Relaxed structures: Nb2Sn3S7Se3

Sheets with different numbers of layers were taken from layered Nb2Sn3S7Se3, stacked as in the bulk. Each sheet stands free in vacuum, and its atoms and in-plane lattice relaxed.

Nb2Sn3S7Se3 (Cm), relaxed in rVV10:
{"group": "Cm", "cell": {"a": 13.577, "b": 3.666, "c": 14.784, "beta": 95.0}, "sites": [["Nb", "2a", 0.2201, 0, 0.6073], ["Nb", "2a", 0.3758, 0, 0.1932], ["S", "2a", 0.0454, 0, 0.6852], ["S", "2a", 0.1419, 0.5, 0.5084], ["S", "2a", 0.1683, 0, 0.9153], ["S", "2a", 0.2683, 0.5, 0.7202], ["S", "2a", 0.331, 0.5, 0.0801], ["S", "2a", 0.4308, 0, 0.8791], ["S", "2a", 0.456, 0.5, 0.2917], ["Se", "2a", 0.0621, 0.5, 0.1176], ["Se", "2a", 0.2175, 0, 0.2625], ["Se", "2a", 0.3813, 0, 0.5434], ["Sn", "2a", 0.001, 0, 0.9928], ["Sn", "2a", 0.099, 0.5, 0.8011], ["Sn", "2a", 0.3016, 0.5, 0.402]]}

A sheet of Nb2Sn3S7Se3 (Cm), 1 layer, relaxed in r2SCAN+D3(BJ):
15
Lattice="16.4882 -0.0142 0 -0.3912 3.5846 0 0 0 16.6229" pbc="T T F"
Se 11.014 1.202 6.446
S 14.065 3.349 6.724
S 0.935 1.916 6.873
S 4.414 0.482 7.046
S 7.13 2.592 7.123
Nb 12.998 1.419 7.851
Sn 9.563 2.857 8.223
Sn 3.035 2.145 8.343
Sn 0.086 0.009 8.368
Nb 6.527 0.712 8.652
S 11.956 3.118 9.364
Se 15.071 1.645 9.747
S 2.18 0.238 9.838
S 5.16 2.377 9.897
Se 8.545 0.933 10.018

A sheet of Nb2Sn3S7Se3 (Cm), 1 layer, relaxed in rVV10:
15
Lattice="16.8533 0.0047 0 -0.3957 3.6259 0 0 0 16.6229" pbc="T T F"
Se 11.3 1.233 6.326
S 14.374 3.403 6.675
S 0.96 1.939 6.852
S 4.528 0.494 7.053
S 7.228 2.623 7.15
Nb 13.276 1.449 7.772
Sn 9.781 2.902 8.205
Sn 3.101 2.173 8.342
Sn 0.102 0.011 8.394
Nb 6.688 0.73 8.72
S 12.273 3.174 9.326
Se 15.379 1.678 9.756
S 2.229 0.243 9.884
S 5.282 2.411 9.947
Se 8.703 0.95 10.112

A sheet of Nb2Sn3S7Se3 (Cm), 2 layers, relaxed in r2SCAN+D3(BJ):
30
Lattice="16.4862 -0.0148 0 -0.3913 3.5854 0 0 0 22.5756" pbc="T T F"
Se 11.039 1.205 6.447
S 14.075 3.35 6.687
S 0.992 1.922 6.775
S 4.467 0.487 6.989
S 7.176 2.597 7.092
Nb 13.025 1.421 7.848
Sn 9.584 2.86 8.221
Sn 0.134 0.015 8.253
Sn 3.082 2.15 8.276
Nb 6.567 0.717 8.622
S 11.989 3.122 9.361
Se 15.147 1.653 9.665
S 2.209 0.241 9.752
S 5.193 2.381 9.854
Se 8.567 0.935 10.004
Se 13.931 3.334 12.542
S 4.249 0.464 12.836
S 0.862 1.908 12.76
S 7.345 2.616 12.975
S 10.52 1.148 13.08
Nb 15.927 3.552 13.929
Sn 6.36 0.694 14.29
Sn 12.903 1.408 14.31
Sn 3.015 2.143 14.338
Nb 9.46 2.847 14.565
S 15.288 1.668 15.454
Se 1.945 0.212 15.758
S 8.478 0.925 15.817
S 5.127 2.374 15.784
Se 11.413 3.06 16.033

A sheet of Nb2Sn3S7Se3 (Cm), 2 layers, relaxed in rVV10:
30
Lattice="16.8707 0.0029 0 -0.3965 3.6333 0 0 0 22.5756" pbc="T T F"
Se 11.323 1.236 6.336
S 14.375 3.407 6.659
S 1.006 1.948 6.764
S 4.559 0.498 7.011
S 7.261 2.631 7.107
Nb 13.288 1.45 7.79
Sn 9.781 2.906 8.207
Sn 0.13 0.014 8.277
Sn 3.135 2.18 8.301
Nb 6.714 0.733 8.675
S 12.287 3.179 9.34
Se 15.456 1.687 9.681
S 2.236 0.244 9.816
S 5.315 2.418 9.909
Se 8.709 0.95 10.095
Se 14.318 3.401 12.455
S 0.879 1.934 12.714
S 4.372 0.477 12.772
S 7.564 2.664 12.948
S 10.745 1.173 13.095
Nb 16.31 3.618 13.885
Sn 6.529 0.713 14.254
Sn 13.241 1.445 14.324
Sn 3.124 2.179 14.323
Nb 9.725 2.9 14.615
S 15.73 1.717 15.451
Se 2.008 0.219 15.751
S 8.692 0.949 15.831
S 5.273 2.414 15.789
Se 11.64 3.109 16.141
